Relaxed structures: MgNiP

In MgNiP, every Mg atom was replaced by Al, Zn or Ag. Each began in the structure of MgNiP, and the atoms and the lattice relaxed within its symmetry.

MgNiP (P4/nmm), relaxed in optB86b-vdW (VASP):
{"group": "P4/nmm", "origin": 2, "cell": {"a": 3.79, "c": 5.889}, "sites": [["Mg", "2c", 0.25, 0.25, 0.6702], ["Ni", "2a", 0.25, 0.75, 0], ["P", "2c", 0.25, 0.25, 0.2283]]}

MgNiP (P4/nmm), relaxed in SCAN (VASP):
{"group": "P4/nmm", "origin": 2, "cell": {"a": 3.771, "c": 5.833}, "sites": [["Mg", "2c", 0.25, 0.25, 0.672], ["Ni", "2a", 0.25, 0.75, 0], ["P", "2c", 0.25, 0.25, 0.2263]]}

MgNiP (P4/nmm), relaxed in OFR2 (VASP):
{"group": "P4/nmm", "origin": 2, "cell": {"a": 3.765, "c": 5.853}, "sites": [["Mg", "2c", 0.25, 0.25, 0.67], ["Ni", "2a", 0.25, 0.75, 0], ["P", "2c", 0.25, 0.25, 0.2272]]}

MgNiP (P4/nmm), relaxed in LDA (CP2K):
{"group": "P4/nmm", "origin": 2, "cell": {"a": 3.756, "c": 5.82}, "sites": [["Mg", "2c", 0.25, 0.25, 0.6686], ["Ni", "2a", 0.25, 0.75, 0], ["P", "2c", 0.25, 0.25, 0.2217]]}

AlNiP (P4/nmm), unstable to distortion according to a learned potential, relaxed in PBEsol (our DFT code):
{"group": "P4/nmm", "origin": 2, "cell": {"a": 3.827, "c": 5.314}, "sites": [["Al", "2c", 0.25, 0.25, 0.6999], ["Ni", "2a", 0.25, 0.75, 0], ["P", "2c", 0.25, 0.25, 0.258]]}

AlNiP (P4/nmm), unstable to distortion according to a learned potential, relaxed in optB86b-vdW (VASP):
{"group": "P4/nmm", "origin": 2, "cell": {"a": 3.863, "c": 5.333}, "sites": [["Al", "2c", 0.25, 0.25, 0.7032], ["Ni", "2a", 0.25, 0.75, 0], ["P", "2c", 0.25, 0.25, 0.2616]]}

AlNiP (P4/nmm), unstable to distortion according to a learned potential, relaxed in SCAN (VASP):
{"group": "P4/nmm", "origin": 2, "cell": {"a": 3.864, "c": 5.22}, "sites": [["Al", "2c", 0.25, 0.25, 0.708], ["Ni", "2a", 0.25, 0.75, 0], ["P", "2c", 0.25, 0.25, 0.2592]]}

AlNiP (P4/nmm), unstable to distortion according to a learned potential, relaxed in OFR2 (VASP):
{"group": "P4/nmm", "origin": 2, "cell": {"a": 3.854, "c": 5.275}, "sites": [["Al", "2c", 0.25, 0.25, 0.7051], ["Ni", "2a", 0.25, 0.75, 0], ["P", "2c", 0.25, 0.25, 0.2604]]}

AlNiP (P4/nmm), unstable to distortion according to a learned potential, relaxed in HSE06 (our DFT code):
{"group": "P4/nmm", "origin": 2, "cell": {"a": 3.858, "c": 5.244}, "sites": [["Al", "2c", 0.25, 0.25, 0.7058], ["Ni", "2a", 0.25, 0.75, 0], ["P", "2c", 0.25, 0.25, 0.2602]]}

ZnNiP (P4/nmm), relaxed in PBEsol (our DFT code):
{"group": "P4/nmm", "origin": 2, "cell": {"a": 3.781, "c": 5.378}, "sites": [["Ni", "2a", 0.25, 0.75, 0], ["P", "2c", 0.25, 0.25, 0.2454], ["Zn", "2c", 0.25, 0.25, 0.6806]]}

ZnNiP (P4/nmm), relaxed in optB86b-vdW (VASP):
{"group": "P4/nmm", "origin": 2, "cell": {"a": 3.825, "c": 5.42}, "sites": [["Ni", "2a", 0.25, 0.75, 0], ["P", "2c", 0.25, 0.25, 0.2454], ["Zn", "2c", 0.25, 0.25, 0.6811]]}

ZnNiP (P4/nmm), relaxed in SCAN (VASP):
{"group": "P4/nmm", "origin": 2, "cell": {"a": 3.794, "c": 5.363}, "sites": [["Ni", "2a", 0.25, 0.75, 0], ["P", "2c", 0.25, 0.25, 0.2447], ["Zn", "2c", 0.25, 0.25, 0.6816]]}

ZnNiP (P4/nmm), relaxed in OFR2 (VASP):
{"group": "P4/nmm", "origin": 2, "cell": {"a": 3.805, "c": 5.359}, "sites": [["Ni", "2a", 0.25, 0.75, 0], ["P", "2c", 0.25, 0.25, 0.2463], ["Zn", "2c", 0.25, 0.25, 0.6839]]}

ZnNiP (P4/nmm), relaxed in HSE06 (our DFT code):
{"group": "P4/nmm", "origin": 2, "cell": {"a": 3.808, "c": 5.408}, "sites": [["Ni", "2a", 0.25, 0.75, 0], ["P", "2c", 0.25, 0.25, 0.2418], ["Zn", "2c", 0.25, 0.25, 0.6803]]}

ZnNiP (P4/nmm), relaxed in LDA (CP2K):
{"group": "P4/nmm", "origin": 2, "cell": {"a": 3.755, "c": 5.32}, "sites": [["Ni", "2a", 0.25, 0.75, 0], ["P", "2c", 0.25, 0.25, 0.2478], ["Zn", "2c", 0.25, 0.25, 0.684]]}

AgNiP (P4/nmm), relaxed in r2SCAN (our DFT code):
{"group": "P4/nmm", "origin": 2, "cell": {"a": 3.8, "c": 5.953}, "sites": [["Ag", "2c", 0.25, 0.25, 0.6336], ["Ni", "2a", 0.25, 0.75, 0], ["P", "2c", 0.25, 0.25, 0.2088]]}

AgNiP (P4/nmm), relaxed in PBEsol (our DFT code):
{"group": "P4/nmm", "origin": 2, "cell": {"a": 3.755, "c": 5.885}, "sites": [["Ag", "2c", 0.25, 0.25, 0.6414], ["Ni", "2a", 0.25, 0.75, 0], ["P", "2c", 0.25, 0.25, 0.2173]]}

AgNiP (P4/nmm), relaxed in optB86b-vdW (VASP):
{"group": "P4/nmm", "origin": 2, "cell": {"a": 3.793, "c": 5.948}, "sites": [["Ag", "2c", 0.25, 0.25, 0.6403], ["Ni", "2a", 0.25, 0.75, 0], ["P", "2c", 0.25, 0.25, 0.2157]]}

AgNiP (P4/nmm), relaxed in SCAN (VASP):
{"group": "P4/nmm", "origin": 2, "cell": {"a": 3.78, "c": 5.916}, "sites": [["Ag", "2c", 0.25, 0.25, 0.6357], ["Ni", "2a", 0.25, 0.75, 0], ["P", "2c", 0.25, 0.25, 0.2115]]}

AgNiP (P4/nmm), relaxed in OFR2 (VASP):
{"group": "P4/nmm", "origin": 2, "cell": {"a": 3.781, "c": 5.912}, "sites": [["Ag", "2c", 0.25, 0.25, 0.6378], ["Ni", "2a", 0.25, 0.75, 0], ["P", "2c", 0.25, 0.25, 0.2133]]}

AgNiP (P4/nmm), relaxed in HSE06 (our DFT code):
{"group": "P4/nmm", "origin": 2, "cell": {"a": 3.843, "c": 5.826}, "sites": [["Ag", "2c", 0.25, 0.25, 0.6422], ["Ni", "2a", 0.25, 0.75, 0], ["P", "2c", 0.25, 0.25, 0.2047]]}

AgNiP (P4/nmm), held on the lattice of MgNiP, relaxed in r2SCAN (our DFT code):
{"group": "P4/nmm", "origin": 2, "cell": {"a": 3.778, "c": 5.875}, "sites": [["Ag", "2c", 0.25, 0.25, 0.6373], ["Ni", "2a", 0.25, 0.75, 0], ["P", "2c", 0.25, 0.25, 0.2117]]}

AgNiP (P4/nmm), held on the lattice of MgNiP, relaxed in PBEsol (our DFT code):
{"group": "P4/nmm", "origin": 2, "cell": {"a": 3.763, "c": 5.882}, "sites": [["Ag", "2c", 0.25, 0.25, 0.6414], ["Ni", "2a", 0.25, 0.75, 0], ["P", "2c", 0.25, 0.25, 0.2169]]}

AgNiP (P4/nmm), held on the lattice of MgNiP, relaxed in optB86b-vdW (VASP):
{"group": "P4/nmm", "origin": 2, "cell": {"a": 3.79, "c": 5.889}, "sites": [["Ag", "2c", 0.25, 0.25, 0.6424], ["Ni", "2a", 0.25, 0.75, 0], ["P", "2c", 0.25, 0.25, 0.2168]]}

AgNiP (P4/nmm), held on the lattice of MgNiP, relaxed in SCAN (VASP):
{"group": "P4/nmm", "origin": 2, "cell": {"a": 3.771, "c": 5.833}, "sites": [["Ag", "2c", 0.25, 0.25, 0.6399], ["Ni", "2a", 0.25, 0.75, 0], ["P", "2c", 0.25, 0.25, 0.2138]]}

AgNiP (P4/nmm), held on the lattice of MgNiP, relaxed in OFR2 (VASP):
{"group": "P4/nmm", "origin": 2, "cell": {"a": 3.764, "c": 5.854}, "sites": [["Ag", "2c", 0.25, 0.25, 0.6403], ["Ni", "2a", 0.25, 0.75, 0], ["P", "2c", 0.25, 0.25, 0.2153]]}

AgNiP (P4/nmm), held on the lattice of MgNiP, relaxed in HSE06 (our DFT code):
{"group": "P4/nmm", "origin": 2, "cell": {"a": 3.789, "c": 5.837}, "sites": [["Ag", "2c", 0.25, 0.25, 0.6419], ["Ni", "2a", 0.25, 0.75, 0], ["P", "2c", 0.25, 0.25, 0.2094]]}
